Relaxed structures: Co2PtNi

One point defect at a time was put into Co2PtNi: Co-on-Ni antisite; C interstitial. The perfect cell has 32 atoms. Its lattice was held, and the atoms relaxed.

A neutral Co-on-Ni antisite in Co2PtNi (P4/mmm), 32-atom cell, spin-polarized, relaxed in PBEsol (VASP):
{"group": "I4/mmm", "cell": {"a": 10.123, "c": 7.305}, "sites": [["Co", "2a", 0, 0, 0], ["Co", "16k", 0.1248, 0.3752, 0.25], ["Co", "16m", 0.1245, 0.1245, 0.2492], ["Ni", "2b", 0, 0, 0.5], ["Ni", "4c", 0, 0.5, 0], ["Ni", "8h", 0.2499, 0.2499, 0], ["Pt", "8i", 0, 0.2504, 0], ["Pt", "8j", 0, 0.25, 0.5]]}

A neutral C interstitial in Co2PtNi (P4/mmm), 32-atom cell, spin-polarized, relaxed in PBEsol (VASP):
{"group": "I4/mmm", "cell": {"a": 10.123, "c": 7.305}, "sites": [["C", "2a", 0, 0, 0], ["Co", "8h", 0.1261, 0.1261, 0.5], ["Co", "8h", 0.1305, 0.1305, 0], ["Co", "16l", 0.1236, 0.3743, 0], ["Ni", "4d", 0, 0.5, 0.25], ["Ni", "4e", 0, 0, 0.261], ["Ni", "8f", 0.25, 0.25, 0.25], ["Pt", "16n", 0, 0.2527, 0.2538]]}
